Relaxed structures: Ag6Ge2O7

A uniaxial stress strained Ag6Ge2O7 along [001]. Positive strain is tensile. The atoms and the rest of the lattice relaxed, so that the only stress is the imposed one.

Ag6Ge2O7 (P21), +2% uniaxial strain along [001], relaxed in r2SCAN+D3(BJ):
{"group": "P2_1", "cell": {"a": 5.327, "b": 9.941, "c": 16.175, "beta": 90.53}, "sites": [["Ag", "2a", 0.1795, 0.4971, 0.0789], ["Ag", "2a", 0.2623, 0.2047, 0.6568], ["Ag", "2a", 0.2727, 0.4607, 0.2968], ["Ag", "2a", 0.2764, 0.4879, 0.8027], ["Ag", "2a", 0.2765, 0.482, 0.5745], ["Ag", "2a", 0.282, 0.2572, 0.9771], ["Ag", "2a", 0.2859, 0.0046, 0.3218], ["Ag", "2a", 0.2881, 0.6925, 0.9209], ["Ag", "2a", 0.2919, 0.2173, 0.1841], ["Ag", "2a", 0.2967, 0.2139, 0.4481], ["Ag", "2a", 0.3014, 0.6629, 0.4286], ["Ag", "2a", 0.3189, 0.9873, 0.8257], ["Ge", "2a", 0.2289, 0.7447, 0.6946], ["Ge", "2a", 0.2338, 0.9348, 0.5327], ["Ge", "2a", 0.2455, 0.9559, 0.0627], ["Ge", "2a", 0.2774, 0.7349, 0.2007], ["O", "2a", 0.0636, 0.6328, 0.2514], ["O", "2a", 0.0924, 0.8308, 0.6093], ["O", "2a", 0.1062, 0.861, 0.1445], ["O", "2a", 0.1146, 0.0969, 0.5481], ["O", "2a", 0.1147, 0.8142, 0.7853], ["O", "2a", 0.13, 0.5765, 0.6857], ["O", "2a", 0.1359, 0.1212, 0.0737], ["O", "2a", 0.1399, 0.8901, 0.9689], ["O", "2a", 0.1448, 0.8719, 0.4365], ["O", "2a", 0.4262, 0.4555, 0.9297], ["O", "2a", 0.4376, 0.4404, 0.453], ["O", "2a", 0.4409, 0.2538, 0.312], ["O", "2a", 0.4459, 0.6439, 0.1245], ["O", "2a", 0.4856, 0.8201, 0.2665]]}

Ag6Ge2O7 (P21), +2% uniaxial strain along [001], other dimensions held, relaxed in HSE06:
{"group": "P2_1", "cell": {"a": 5.496, "b": 9.977, "c": 16.839, "beta": 90.22}, "sites": [["Ag", "2a", 0.138, 0.5105, 0.0769], ["Ag", "2a", 0.2256, 0.4541, 0.2913], ["Ag", "2a", 0.236, 0.2257, 0.4449], ["Ag", "2a", 0.2609, 0.471, 0.8021], ["Ag", "2a", 0.2631, 0.4894, 0.5731], ["Ag", "2a", 0.2636, 0.9942, 0.3308], ["Ag", "2a", 0.2637, 0.6626, 0.4281], ["Ag", "2a", 0.2639, 0.1997, 0.1904], ["Ag", "2a", 0.2691, 0.6882, 0.9181], ["Ag", "2a", 0.2911, 0.2668, 0.986], ["Ag", "2a", 0.2939, 0.2036, 0.6623], ["Ag", "2a", 0.3583, 0.9782, 0.8281], ["Ge", "2a", 0.2564, 0.9549, 0.0641], ["Ge", "2a", 0.2678, 0.7356, 0.2007], ["Ge", "2a", 0.2737, 0.743, 0.6958], ["Ge", "2a", 0.2741, 0.9417, 0.5383], ["O", "2a", 0.0603, 0.6412, 0.2542], ["O", "2a", 0.1173, 0.8639, 0.1437], ["O", "2a", 0.1474, 0.8924, 0.974], ["O", "2a", 0.1521, 0.8365, 0.6147], ["O", "2a", 0.1607, 0.1227, 0.0755], ["O", "2a", 0.1629, 0.1036, 0.5547], ["O", "2a", 0.1637, 0.5787, 0.6848], ["O", "2a", 0.1648, 0.8083, 0.7847], ["O", "2a", 0.1691, 0.8782, 0.4483], ["O", "2a", 0.4041, 0.2491, 0.3088], ["O", "2a", 0.4058, 0.4457, 0.4555], ["O", "2a", 0.4148, 0.6355, 0.1281], ["O", "2a", 0.4262, 0.4508, 0.9282], ["O", "2a", 0.4694, 0.822, 0.263]]}

Ag6Ge2O7 (P21), +2% uniaxial strain along [001], other dimensions held, relaxed in PBEsol:
{"group": "P2_1", "cell": {"a": 5.404, "b": 10.066, "c": 16.063, "beta": 90.51}, "sites": [["Ag", "2a", 0.176, 0.9822, 0.9298], ["Ag", "2a", 0.2502, 0.789, 0.0903], ["Ag", "2a", 0.2774, 0.5017, 0.6783], ["Ag", "2a", 0.2815, 0.8447, 0.5696], ["Ag", "2a", 0.2815, 0.303, 0.349], ["Ag", "2a", 0.2848, 0.0094, 0.4188], ["Ag", "2a", 0.2886, 0.0367, 0.702], ["Ag", "2a", 0.297, 0.008, 0.1933], ["Ag", "2a", 0.3152, 0.5115, 0.1737], ["Ag", "2a", 0.3173, 0.2945, 0.8077], ["Ag", "2a", 0.322, 0.2935, 0.5535], ["Ag", "2a", 0.3223, 0.241, 0.0031], ["Ge", "2a", 0.2144, 0.7489, 0.3052], ["Ge", "2a", 0.2298, 0.5707, 0.4732], ["Ge", "2a", 0.2392, 0.549, 0.9303], ["Ge", "2a", 0.2875, 0.7666, 0.7926], ["O", "2a", 0.0833, 0.8636, 0.7328], ["O", "2a", 0.0833, 0.6742, 0.3952], ["O", "2a", 0.0904, 0.6728, 0.2158], ["O", "2a", 0.1045, 0.6053, 0.0227], ["O", "2a", 0.1096, 0.6379, 0.843], ["O", "2a", 0.1247, 0.4062, 0.4535], ["O", "2a", 0.1247, 0.6313, 0.5688], ["O", "2a", 0.1304, 0.9202, 0.3076], ["O", "2a", 0.156, 0.3785, 0.9167], ["O", "2a", 0.436, 0.0655, 0.0702], ["O", "2a", 0.4417, 0.0707, 0.5356], ["O", "2a", 0.4421, 0.861, 0.8727], ["O", "2a", 0.456, 0.2334, 0.6876], ["O", "2a", 0.4899, 0.1816, 0.2681]]}

Ag6Ge2O7 (P21), +2% uniaxial strain along [001], other dimensions held, relaxed in r2SCAN:
{"group": "P2_1", "cell": {"a": 5.395, "b": 10.106, "c": 16.318, "beta": 90.41}, "sites": [["Ag", "2a", 0.1743, 0.5127, 0.0731], ["Ag", "2a", 0.2664, 0.7032, 0.9122], ["Ag", "2a", 0.2697, 0.2021, 0.6538], ["Ag", "2a", 0.2728, 0.4601, 0.2948], ["Ag", "2a", 0.274, 0.9966, 0.3239], ["Ag", "2a", 0.2782, 0.4874, 0.5775], ["Ag", "2a", 0.2811, 0.4872, 0.8051], ["Ag", "2a", 0.29, 0.6577, 0.4287], ["Ag", "2a", 0.2958, 0.2134, 0.4463], ["Ag", "2a", 0.2969, 0.2014, 0.1901], ["Ag", "2a", 0.3032, 0.2585, 0.9885], ["Ag", "2a", 0.3113, 0.9918, 0.8253], ["Ge", "2a", 0.2301, 0.7481, 0.6949], ["Ge", "2a", 0.2383, 0.9324, 0.5311], ["Ge", "2a", 0.2457, 0.9524, 0.0657], ["Ge", "2a", 0.2857, 0.7358, 0.2035], ["O", "2a", 0.0788, 0.6376, 0.258], ["O", "2a", 0.1015, 0.8303, 0.6085], ["O", "2a", 0.1111, 0.8187, 0.7838], ["O", "2a", 0.1156, 0.8623, 0.1497], ["O", "2a", 0.1212, 0.8925, 0.9741], ["O", "2a", 0.1256, 0.0936, 0.5468], ["O", "2a", 0.1363, 0.5809, 0.6883], ["O", "2a", 0.1393, 0.8685, 0.4373], ["O", "2a", 0.15, 0.1186, 0.0782], ["O", "2a", 0.4297, 0.4449, 0.9308], ["O", "2a", 0.4354, 0.4364, 0.4586], ["O", "2a", 0.4423, 0.2591, 0.3104], ["O", "2a", 0.4434, 0.6432, 0.1269], ["O", "2a", 0.4973, 0.8203, 0.2671]]}
